Relaxed structures: Ta2O5

Shear strain was applied to Ta2O5 between [100] and [010]. The strain is the decrease of the right angle between them, in hundredths of a radian. Only the atoms relaxed in the strained cells.

Ta2O5 (Cmmm), relaxed in rev-vdW-DF2 (CP2K):
{"group": "Cmmm", "cell": {"a": 3.835, "b": 13.016, "c": 3.85}, "sites": [["O", "2a", 0, 0, 0], ["O", "4i", 0, 0.3151, 0], ["O", "4j", 0, 0.15, 0.5], ["Ta", "4i", 0, 0.1457, 0]]}

Ta2O5 (Cmmm), +1.8% shear strain between [100] and [010], relaxed in PBEsol (our DFT code):
{"group": "P2/m", "cell": {"a": 3.84, "b": 3.86, "c": 6.749, "beta": 105.49}, "sites": [["O", "1g", 0.5, 0, 0.5], ["O", "2m", 0.1897, 0, 0.8704], ["O", "2n", 0.3369, 0.5, 0.2012], ["Ta", "2m", 0.3506, 0, 0.2079]]}

Ta2O5 (Cmmm), +1.8% shear strain between [100] and [010], relaxed in r2SCAN (our DFT code):
{"group": "P2/m", "cell": {"a": 3.838, "b": 3.858, "c": 6.761, "beta": 105.46}, "sites": [["O", "1g", 0.5, 0, 0.5], ["O", "2m", 0.1896, 0, 0.8703], ["O", "2n", 0.3381, 0.5, 0.2014], ["Ta", "2m", 0.3508, 0, 0.2086]]}

Ta2O5 (Cmmm), +1.8% shear strain between [100] and [010], relaxed in rev-vdW-DF2 (CP2K):
{"group": "P2/m", "cell": {"a": 3.835, "b": 3.849, "c": 6.751, "beta": 105.47}, "sites": [["O", "1g", 0.5, 0, 0.5], ["O", "2m", 0.1901, 0, 0.8701], ["O", "2n", 0.3368, 0.5, 0.201], ["Ta", "2m", 0.3503, 0, 0.2086]]}

Ta2O5 (Cmmm), +3.6% shear strain between [100] and [010], relaxed in rev-vdW-DF2 (CP2K):
{"group": "P2/m", "cell": {"a": 3.836, "b": 3.849, "c": 6.718, "beta": 104.51}, "sites": [["O", "1g", 0.5, 0, 0.5], ["O", "2m", 0.1928, 0, 0.8703], ["O", "2n", 0.3315, 0.5, 0.2008], ["Ta", "2m", 0.3466, 0, 0.2086]]}

Ta2O5 (Cmmm), +5.4% shear strain between [100] and [010], relaxed in PBEsol (our DFT code):
{"group": "P2/m", "cell": {"a": 3.841, "b": 3.86, "c": 6.684, "beta": 103.58}, "sites": [["O", "1g", 0.5, 0, 0.5], ["O", "2m", 0.1984, 0, 0.8714], ["O", "2n", 0.315, 0.5, 0.204], ["Ta", "2m", 0.3428, 0, 0.2083]]}

Ta2O5 (Cmmm), +5.4% shear strain between [100] and [010], relaxed in r2SCAN (our DFT code):
{"group": "P2/m", "cell": {"a": 3.84, "b": 3.858, "c": 6.696, "beta": 103.54}, "sites": [["O", "1g", 0.5, 0, 0.5], ["O", "2m", 0.1984, 0, 0.8712], ["O", "2n", 0.3166, 0.5, 0.2039], ["Ta", "2m", 0.343, 0, 0.209]]}

Ta2O5 (Cmmm), +5.4% shear strain between [100] and [010], relaxed in rev-vdW-DF2 (CP2K):
{"group": "P2/m", "cell": {"a": 3.837, "b": 3.849, "c": 6.686, "beta": 103.55}, "sites": [["O", "1g", 0.5, 0, 0.5], ["O", "2m", 0.1979, 0, 0.8709], ["O", "2n", 0.3166, 0.5, 0.2025], ["Ta", "2m", 0.3427, 0, 0.2088]]}
